Relaxed structures: In4P3As

One point defect at a time was put into In4P3As: P-on-In antisite (next to 6 P); O interstitial. The perfect cell has 32 atoms. Its lattice was held, and the atoms relaxed.

A neutral P-on-In antisite (next to 6 P) in In4P3As (R-3m), 32-atom cell, relaxed in PBEsol (VASP):
32
Lattice="-3.8908 6.7391 0 -3.8908 -6.7391 0 -3.8908 -2.2464 12.7533" pbc="T T T"
As -5.759 -3.414 0.013
As -3.893 0.001 0.016
In -3.835 -4.525 1.67
In -5.83 -1.145 1.71
In -1.933 -1.131 1.689
In -3.869 2.252 1.71
P -5.732 -5.61 3.22
P -7.761 -2.258 3.219
P -3.844 -2.34 3.22
P -5.722 1.057 3.345
In -3.781 -0.064 4.656
In -5.813 -3.383 4.8
In -7.788 -0.022 4.855
In -5.82 3.386 4.855
P -2.125 -1.019 6.344
P -3.898 -4.489 6.387
P -7.791 -4.205 6.549
P -6.09 -1.259 6.549
In -5.815 -5.641 7.931
P -7.584 -2.361 7.855
In -3.858 -2.252 7.931
In -5.843 1.127 7.925
P -6.105 -3.214 9.323
P -3.946 0.032 9.498
P -7.858 0.082 9.531
P -5.945 3.394 9.531
In -7.801 -4.475 11.006
In -9.725 -1.124 10.986
In -5.861 -1.116 11.006
In -7.659 2.175 11.084
As -9.7 1.13 12.701
As -7.774 4.465 12.701

A neutral O interstitial in In4P3As (R-3m), 32-atom cell, relaxed in PBEsol (VASP):
33
Lattice="-3.8908 6.7391 0 -3.8908 -6.7391 0 -3.8908 -2.2464 12.7533" pbc="T T T"
As -5.849 -3.324 0.055
As -7.748 -0.034 0.055
In -2.072 -1.006 1.56
In -3.853 2.078 1.56
In -3.846 -4.467 1.717
In -5.787 -1.095 1.728
P -4.617 4.074 2.983
P -5.836 -5.616 3.239
P -3.98 -2.263 3.25
P -5.895 1.054 3.25
O -7.201 -1.911 3.517
In -3.849 0.024 4.83
In -5.762 -3.354 4.877
In -7.732 0.056 4.877
In -5.927 3.317 5.036
P -7.695 -4.426 6.343
P -9.625 -1.082 6.343
P -5.765 -1.082 6.37
P -7.772 2.252 6.462
In -7.738 -2.221 7.945
In -3.904 -2.246 7.948
In -5.843 1.112 7.948
In -5.866 -5.633 7.984
P -5.81 -3.367 9.537
P -9.685 -3.345 9.501
P -7.766 0.022 9.537
P -3.926 -0.02 9.482
In -7.786 -4.534 10.974
In -9.765 -1.107 10.974
In -5.844 -1.128 11.047
In -7.755 2.261 11.034
As -5.893 -5.649 12.656
As -7.82 -2.269 12.671
